Relaxed structures: Mg5Pd

One point defect at a time was put into Mg5Pd: Mg vacancy (next to 10 Mg and 2 Pd); Mg-on-Pd antisite. The perfect cell has 72 atoms. Its lattice was held, and the atoms relaxed.

Mg5Pd (P31m), relaxed in r2SCAN:
{"group": "P31m", "cell": {"a": 5.29, "c": 4.811}, "sites": [["Mg", "2b", "1/3", "2/3", 0.9999], ["Mg", "3c", 0, 0.6861, 0.4999], ["Pd", "1a", 0, 0, 0.0004]]}

Mg5Pd (P31m), relaxed in PBEsol:
{"group": "P31m", "cell": {"a": 5.276, "c": 4.79}, "sites": [["Mg", "2b", "1/3", "2/3", 0.9999], ["Mg", "3c", 0, 0.6864, 0.5], ["Pd", "1a", 0, 0, 0.0003]]}

A neutral Mg vacancy (next to 10 Mg and 2 Pd) in Mg5Pd (P31m), 72-atom cell, relaxed in r2SCAN:
71
Lattice="-5.2901 9.1628 4.8115 -5.2901 -9.1628 4.8115 10.5803 0 4.8115" pbc="T T T"
Mg -0.516 -1.383 2.398
Mg -0.516 1.383 2.398
Mg 2.545 -1.479 4.725
Mg 2.545 1.479 4.725
Mg -0.067 -6.134 4.821
Pd -2.634 -4.546 4.807
Mg -0.003 -3.1 4.822
Mg -5.259 -3.009 4.81
Mg 5.264 -3.017 4.805
Mg -2.569 -1.534 4.778
Pd -5.276 0 4.797
Pd 5.217 0 4.777
Mg -2.569 1.534 4.778
Mg -5.259 3.009 4.81
Mg 5.264 3.017 4.805
Mg -0.003 3.1 4.822
Pd -2.634 4.546 4.807
Mg -0.067 6.134 4.821
Mg -2.775 -7.689 4.902
Pd -0.069 0 4.923
Mg -2.775 7.689 4.902
Mg -0.849 -7.734 7.216
Mg 1.809 -6.006 7.222
Mg -3.46 -5.917 7.211
Mg -6.273 -4.58 7.211
Mg -0.975 -4.562 7.231
Mg 4.309 -4.562 7.211
Mg -3.479 -3.085 7.223
Mg 1.826 -3.125 7.2
Mg 7.126 -3.141 7.206
Mg -0.832 -1.44 7.247
Mg 4.461 -1.429 7.189
Mg -3.642 0 7.186
Mg 1.666 0 7.219
Mg 7.003 0 7.211
Mg -0.832 1.44 7.247
Mg 4.461 1.429 7.189
Mg -3.479 3.085 7.223
Mg 1.826 3.125 7.2
Mg 7.126 3.141 7.206
Mg -6.273 4.58 7.211
Mg -0.975 4.562 7.231
Mg 4.309 4.562 7.211
Mg -3.46 5.917 7.211
Mg 1.809 6.006 7.222
Mg -0.849 7.734 7.216
Mg -6.16 -1.432 7.25
Mg -6.16 1.432 7.25
Mg 2.689 -7.623 9.646
Mg 5.27 -6.053 9.607
Pd -2.641 -4.561 9.62
Pd 2.663 -4.579 9.627
Mg 0.017 -3.073 9.63
Mg -2.671 -1.527 9.632
Mg 2.656 -1.534 9.622
Pd 0.002 0 9.626
Mg -2.671 1.527 9.632
Mg 2.656 1.534 9.622
Mg 0.017 3.073 9.63
Pd -2.641 4.561 9.62
Pd 2.663 4.579 9.627
Mg 5.27 6.053 9.607
Mg 2.689 7.623 9.646
Pd -5.395 0 9.663
Mg -0.84 -1.45 12.008
Mg 1.647 0 12.023
Mg -0.84 1.45 12.008
Mg 1.822 -3.14 12.052
Mg -3.638 0 12.064
Mg 1.822 3.14 12.052
Pd -0.09 0 14.318

A neutral Mg vacancy (next to 10 Mg and 2 Pd) in Mg5Pd (P31m), 72-atom cell, relaxed in PBEsol:
71
Lattice="-5.2762 9.1387 4.7898 -5.2762 -9.1387 4.7898 10.5525 0 4.7898" pbc="T T T"
Mg -0.48 -1.372 2.386
Mg -0.48 1.372 2.386
Mg 2.527 -1.468 4.693
Mg 2.527 1.468 4.693
Mg -0.07 -6.12 4.801
Pd -2.626 -4.528 4.784
Mg -0.004 -3.095 4.8
Mg -5.244 -2.995 4.788
Mg 5.247 -3.004 4.783
Mg -2.558 -1.528 4.75
Pd 5.202 0 4.759
Mg -2.558 1.528 4.75
Mg -5.244 2.995 4.788
Mg 5.247 3.004 4.783
Mg -0.004 3.095 4.8
Pd -2.626 4.528 4.784
Mg -0.07 6.12 4.801
Mg -2.777 -7.676 4.891
Pd -0.069 0 4.901
Mg -2.777 7.676 4.891
Mg -0.854 -7.717 7.184
Mg 1.803 -5.991 7.192
Mg -3.446 -5.895 7.178
Mg -6.257 -4.568 7.178
Mg -0.972 -4.547 7.2
Mg 4.295 -4.549 7.178
Mg -3.469 -3.076 7.19
Mg 1.823 -3.118 7.165
Mg 7.108 -3.134 7.172
Mg -6.145 -1.426 7.22
Mg -0.829 -1.435 7.216
Mg 4.444 -1.423 7.154
Mg -3.636 0 7.153
Mg 1.657 0 7.186
Mg 6.976 0 7.176
Mg -6.145 1.426 7.22
Mg -0.829 1.435 7.216
Mg 4.444 1.423 7.154
Mg -3.469 3.076 7.19
Mg 1.823 3.118 7.165
Mg 7.108 3.134 7.172
Mg -0.972 4.547 7.2
Mg 4.295 4.549 7.178
Mg -6.257 4.568 7.178
Mg -3.446 5.895 7.178
Mg 1.803 5.991 7.192
Mg -0.854 7.717 7.184
Mg 2.69 -7.604 9.606
Mg 5.256 -6.031 9.563
Pd 2.657 -4.567 9.583
Pd -2.636 -4.547 9.578
Mg 0.02 -3.066 9.588
Mg -2.664 -1.523 9.59
Mg 2.648 -1.53 9.579
Pd -5.375 0 9.617
Pd 0.001 0 9.584
Pd 5.287 0 9.565
Mg -2.664 1.523 9.59
Mg 2.648 1.53 9.579
Mg 0.02 3.066 9.588
Pd -2.636 4.547 9.578
Pd 2.657 4.567 9.583
Mg 5.256 6.031 9.563
Mg 2.69 7.604 9.606
Mg 1.82 -3.133 12.001
Mg -0.837 -1.445 11.953
Mg -3.635 0 12.013
Mg 1.641 0 11.969
Mg -0.837 1.445 11.953
Mg 1.82 3.133 12.001
Pd -0.088 0 14.253

A neutral Mg-on-Pd antisite in Mg5Pd (P31m), 72-atom cell, relaxed in r2SCAN:
{"group": "R3m", "cell": {"a": 18.326, "c": 14.434}, "sites": [["Mg", "3a", 0, 0, 0.0002], ["Mg", "9b", 0.1047, 0.0523, 0.4995], ["Mg", "9b", 0.1049, 0.5525, 0.1665], ["Mg", "9b", 0.1065, 0.5533, 0.8329], ["Mg", "9b", 0.1073, 0.5537, 0.5008], ["Mg", "9b", 0.1076, 0.0538, 0.8267], ["Mg", "9b", 0.1079, 0.0539, 0.1736], ["Mg", "18c", 0.0004, 0.1675, 0.6649], ["Mg", "18c", 0.0004, 0.1681, 0.3348], ["Mg", "18c", 0.0024, 0.3344, 0.3333], ["Mg", "18c", 0.1132, 0.3832, 0.8347], ["Mg", "18c", 0.1139, 0.3845, 0.4995], ["Mg", "18c", 0.114, 0.3842, 0.1659], ["Mg", "18c", 0.1616, 0.4933, 0.6671], ["Pd", "3a", 0, 0, 0.3347], ["Pd", "3a", 0, 0, 0.6646], ["Pd", "9b", 0.0002, 0.5001, 0.9998], ["Pd", "9b", 0.0005, 0.5003, 0.6665], ["Pd", "9b", 0.0022, 0.5011, 0.3335]]}

A neutral Mg-on-Pd antisite in Mg5Pd (P31m), 72-atom cell, relaxed in PBEsol:
{"group": "R3m", "cell": {"a": 18.277, "c": 14.369}, "sites": [["Mg", "3a", 0, 0, 0.0002], ["Mg", "9b", 0.1046, 0.0523, 0.4995], ["Mg", "9b", 0.1049, 0.5525, 0.1665], ["Mg", "9b", 0.1065, 0.5533, 0.8329], ["Mg", "9b", 0.1074, 0.5537, 0.5009], ["Mg", "9b", 0.1075, 0.0538, 0.8266], ["Mg", "9b", 0.1079, 0.0539, 0.1738], ["Mg", "18c", 0.0004, 0.1675, 0.6648], ["Mg", "18c", 0.0004, 0.1682, 0.3348], ["Mg", "18c", 0.0025, 0.3344, 0.3333], ["Mg", "18c", 0.1132, 0.383, 0.8348], ["Mg", "18c", 0.1139, 0.3843, 0.4994], ["Mg", "18c", 0.114, 0.3841, 0.1658], ["Mg", "18c", 0.1614, 0.493, 0.6672], ["Pd", "3a", 0, 0, 0.3348], ["Pd", "3a", 0, 0, 0.6645], ["Pd", "9b", 0.0004, 0.5002, 0.9997], ["Pd", "9b", 0.0006, 0.5003, 0.6666], ["Pd", "9b", 0.0024, 0.5012, 0.3335]]}
